Tetragonal Sc5GeS4 from first principles

The starting structure is a calculated one from the Alexandria database (agm006086279).

We optimised the atoms and lattice with plane-wave r2SCAN in our DFT code, keeping the symmetry. For comparison we relaxed it with PBEsol (our DFT code) and the machine-learned potential PET-OMat-S.

Computing times, on virtual CPUs of a shared AMD EPYC server
Method | k-points | One run
r2SCAN (our DFT code) | 6×6×6 | 41 s on 1 CPU
r2SCAN (VASP) | 6×6×6 | not given
PBEsol (our DFT code) | 6×6×6 | 27 s on 1 CPU
r2SCAN-L (VASP) | 6×6×6 | not given
r2SCAN+D3(BJ)-ATM (our DFT code) | 6×6×6 | 27 s on 1 CPU
HSE06 (our DFT code) | 6×6×6 | 54 s on 6 CPUs
PET-OMat-S | n/a | under 1 s on 1 CPU
One run is the wall time to compute the 10-atom cell from scratch, at fixed geometry with those k-points, plus any analysis of its bands, orbitals and charges, which differs between methods.

The formation energy's elemental references include the S8 molecule. The density of states is a broadened average over interpolated bands, and can be 20% or more from the value at the Fermi level itself.

The crystal is tetragonal (I4/m). Its primitive cell in fractional coordinates:
a, b, c = 6.467, 6.467, 6.467 Å; α, β, γ = 99.54°, 99.54°, 131.96°
S 0.0998 0.6983 0.7981
S 0.9002 0.3017 0.2019
S 0.3017 0.0998 0.4015
S 0.6983 0.9002 0.5985
Sc 0 0 0
Sc 0.2007 0.4001 0.6008
Sc 0.7993 0.5999 0.3992
Sc 0.5999 0.2007 0.8006
Sc 0.4001 0.7993 0.1994
Ge 0.5 0.5 0

Formation energy (eV/atom): r2SCAN gives −1.940, PBEsol gives −1.811, PET-OMat-S gives −1.684
Volume per atom (Å³): r2SCAN gives 18.37, PBEsol gives 17.69, PET-OMat-S gives 18.50
Bulk modulus (GPa): PBEsol gives 102, PET-OMat-S gives 94
Density of states at E_F (states/eV per atom): r2SCAN gives 0.44, PBEsol gives 0.42
Shear modulus (GPa): PBEsol gives 62, PET-OMat-S gives 54
Debye temperature from elasticity (K): PBEsol gives 500, PET-OMat-S gives 469
Highest phonon at Γ (cm⁻¹): PBEsol gives 320, PET-OMat-S gives 297

It has no band gap in r2SCAN, and the states at the Fermi level are mainly Sc d. It has none in HSE06 either.

At 0 K, PBEsol finds no imaginary vibration at the zone centre.